ScTiRuCo (P4mm)

ScTiRuCo was built from ScHfRuCo (P4mm) by replacing Hf by Ti.

r2SCAN: meta-GGA DFT (VASP), gave the structure
PBEsol: plane-wave DFT (Quantum ESPRESSO), relaxed for itself
SevenNet-l3i5: machine-learned potential, relaxed for itself
AM05: plane-wave DFT (VASP), at the r2SCAN geometry

Computing times, on virtual CPUs of a shared Intel Xeon server
Method | k-points | One run
r2SCAN (VASP) | 11×11×6 | not given
r2SCAN (GPAW) | 11×11×6 | 3.9 min on 6 CPUs
PBEsol (Quantum ESPRESSO) | 11×11×6 | not given
AM05 (VASP) | 11×11×6 | not given
TM (VASP) | 11×11×6 | not given
SevenNet-l3i5 | n/a | under 1 s on 1 CPU
PBEsol+DMFT (w2dynamics) | 12×12×6 | not given
One run is the wall time to compute the 4-atom cell from scratch, at fixed geometry with those k-points, plus any analysis of its bands, orbitals and charges, which differs between methods. DMFT's k-points and times are for primitive cells, which can have fewer atoms, and one run covers its bands and all the iterations of its loop.

r2SCAN tends to overstate a metal's moments. The density of states is a broadened average over interpolated bands, and can be 20% or more from the value at the Fermi level itself. The spins were started parallel, and another order may lie lower.

The crystal is tetragonal (P4mm). Its primitive cell in extended XYZ format, in Å:
4
Lattice="3.0945 0 0 0 3.0945 0 0 0 6.2424" pbc="T T T"
Sc 0 0 6.242
Co 1.547 1.547 1.651
Ru 1.547 1.547 4.534
Ti 0 0 3.087

At 0 K, SevenNet-l3i5 finds no imaginary vibration in a supercell of 16 atoms.

Formation energy (eV/atom): r2SCAN gives −0.575, PBEsol gives −0.530, SevenNet-l3i5 gives −0.617
Spin moment per atom (μB): r2SCAN gives 0.09, PBEsol gives 0.04, AM05 gives 0.04
Volume per atom (Å³): r2SCAN gives 14.94, PBEsol gives 14.32, SevenNet-l3i5 gives 14.86
Bulk modulus (GPa): SevenNet-l3i5 gives 192
Density of states within 0.4 eV of E_F (states/eV per atom): r2SCAN gives 0.39, PBEsol gives 0.51, AM05 gives 0.54

It has no band gap in r2SCAN. Dynamical mean-field theory (PBEsol+DMFT in w2dynamics; U = 7.3 eV and J = 0.88 eV on Co d; U = 4.7 eV and J = 0.62 eV on Ru d; U = 3.7 eV and J = 0.57 eV on Ti d) describes the paramagnet at 600 K. Such results depend on U and J. The paramagnet is a Fermi liquid. It has a mass enhancement of 1.4 and no large unscreened d moment.